Relaxed structures: CdSe

In CdSe, one Se atom in 16 was replaced by Si, Ge or Sn. All runs used one cell of 32 atoms, in which the atoms and the lattice relaxed.

Si substituting for Se in CdSe (Fm-3m), 1 in 16, relaxed in PBEsol (VASP):
32
Lattice="-5.6425 5.667 -5.6415 -5.617 -5.6186 -5.6186 -5.6425 -5.6415 5.667" pbc="T T T"
Se -11.313 -2.788 -5.708
Se -8.455 -0.059 -5.681
Se -8.436 -5.561 -5.569
Se -14.085 -5.544 -5.552
Cd -8.44 -2.803 -5.626
Se -8.468 2.84 -2.908
Se -11.313 -5.701 -2.795
Cd -8.44 -5.619 -2.811
Se -5.57 -5.571 -2.81
Cd -14.08 -5.544 -2.778
Cd -11.256 -2.829 -2.836
Se -8.541 -2.8 -2.807
Cd -5.573 -2.796 -2.803
Cd -8.471 0.024 -2.804
Se -5.726 -0.03 -2.82
Se -11.229 0.079 -2.801
Cd -5.643 2.845 -2.835
Se -8.455 -5.674 -0.066
Cd -11.278 -5.618 0.024
Cd -5.636 -5.636 0.016
Cd -2.853 -2.852 0.021
Cd -8.471 -2.797 0.017
Se -5.726 -2.813 -0.037
Cd -5.643 0.007 0
Se -11.212 -8.444 0.089
Cd -8.437 -8.438 0.09
Se -11.229 -2.794 0.072
Cd -8.495 -5.614 2.808
Se -8.468 -2.901 2.833
Cd -5.643 -2.828 2.838
Si -8.251 -8.25 3.051
Cd -5.649 -5.648 5.654

Ge substituting for Se in CdSe (Fm-3m), 1 in 16, relaxed in PBEsol (VASP):
{"group": "Im-3m", "cell": {"a": 11.284}, "sites": [["Cd", "8c", 0.25, 0.25, 0.25], ["Cd", "12d", 0, 0.25, 0.5], ["Cd", "12e", 0, 0, 0.2523], ["Ge", "2a", 0, 0, 0], ["Se", "6b", 0, 0, 0.5], ["Se", "24h", 0, 0.2502, 0.2502]]}

Sn substituting for Se in CdSe (Fm-3m), 1 in 16, relaxed in PBEsol (VASP):
{"group": "Im-3m", "cell": {"a": 11.329}, "sites": [["Cd", "8c", 0.25, 0.25, 0.25], ["Cd", "12d", 0, 0.25, 0.5], ["Cd", "12e", 0, 0, 0.2599], ["Se", "6b", 0, 0, 0.5], ["Se", "24h", 0, 0.2504, 0.2504], ["Sn", "2a", 0, 0, 0]]}
